Triclinic CuWS4 from first principles

CuWS4 was built from CuWO4 (P-1) by replacing O by S.

We optimised the atoms and lattice with plane-wave r2SCAN in VASP, keeping the symmetry. For comparison we relaxed it with PBE (VASP).

Computing times, on virtual CPUs of a shared server
Method | k-points | One run
r2SCAN (VASP) | 6×6×5 | not given
r2SCAN (GPAW) | 6×6×5 | 14 min on 8 CPUs
PBE (VASP) | 6×6×5 | not given
TPSS (VASP) | 6×6×5 | not given
HSE06 (VASP) | 3×3×3 | not given
One run is the wall time to compute the 12-atom cell from scratch, at fixed geometry with those k-points, plus any analysis of its bands, orbitals and charges, which differs between methods.

The formation energy's elemental references include the S8 molecule. The density of states is a broadened average over interpolated bands, and can be 20% or more from the value at the Fermi level itself.

Method | Formation energy (eV/atom) | Volume per atom (Å³) | Density of states within 0.4 eV of E_F (states/eV per atom)
r2SCAN | −0.355 | 19.16 | 0.40
PBE | −0.258 | 19.44 | 0.44

It has no band gap in r2SCAN, and the states at the Fermi level are mainly S p, W d and Cu d. Local-orbital LDA in the program SIESTA disagrees on the formation energy, giving −0.556 eV/atom.

The crystal is triclinic (P-1). Its primitive cell in fractional coordinates:
a, b, c = 5.557, 5.908, 7.314 Å; α, β, γ = 81.98°, 75.25°, 89.02°
S 0.8701 0.4612 0.6266
S 0.1299 0.5388 0.3734
S 0.7315 0.4164 0.0997
S 0.2685 0.5836 0.9003
S 0.3656 0.1486 0.6394
S 0.6344 0.8514 0.3606
S 0.236 0.053 0.1131
S 0.764 0.947 0.8869
Cu 0.3979 0.2225 0.3218
Cu 0.6021 0.7775 0.6782
W 0.0563 0.2339 0.8811
W 0.9437 0.7661 0.1189